Ag7Ga2 (P-3m1)

Ag7Ga2 was derived from Ag7Al2 (P-3m1) by replacing Al by Ga.

We optimised the atoms and lattice with plane-wave r2SCAN in VASP, keeping the symmetry. For comparison we relaxed it with PBEsol (VASP) and the machine-learned potential PET-OMat-S.

Computing times, on virtual CPUs of a shared Intel Xeon server
Method | k-points | One run
r2SCAN (VASP) | 8×8×4 | 4.8 min on 1 CPU
PBEsol (VASP) | 8×8×4 | 2.2 min on 1 CPU
MS0 (VASP) | 8×8×4 | 3.6 min on 2 CPUs
PET-OMat-S | n/a | under 1 s on 1 CPU
One run is the wall time to compute the 9-atom cell from scratch, at fixed geometry with those k-points, plus any analysis of its bands, orbitals and charges, which differs between methods.

A machine-learned potential finds that this structure, once disturbed, distorts and gains at least 15 meV per atom. The density of states is a broadened average over interpolated bands, and can be 20% or more from the value at the Fermi level itself.

{"space_group": "P-3m1 (No. 164)", "abc_angstrom": [4.578, 4.578, 8.466], "angles": [90, 90, 120], "sites": [["Ga", "2d", 0.6667, 0.3333, 0.209], ["Ag", "1a", 0, 0, 0], ["Ag", "2c", 0, 0, 0.3305], ["Ag", "2d", 0.3333, 0.6667, 0.1278], ["Ag", "2d", 0.3333, 0.6667, 0.4671]]}

Property | Method and value
Formation energy (eV/atom) | r2SCAN gives 0.026, PBEsol gives −0.015, PET-OMat-S gives −0.008
Volume per atom (Å³) | r2SCAN gives 17.07, PBEsol gives 16.50, PET-OMat-S gives 17.63
Bulk modulus (GPa) | PET-OMat-S gives 80
Density of states at E_F (states/eV per atom) | r2SCAN gives 0.26, PBEsol gives 0.27

It has no band gap in r2SCAN, and the states at the Fermi level are mainly Ag d and Ag p.

At 0 K, PET-OMat-S finds a vibration that is very soft or unstable. In r2SCAN it is unstable against its elements.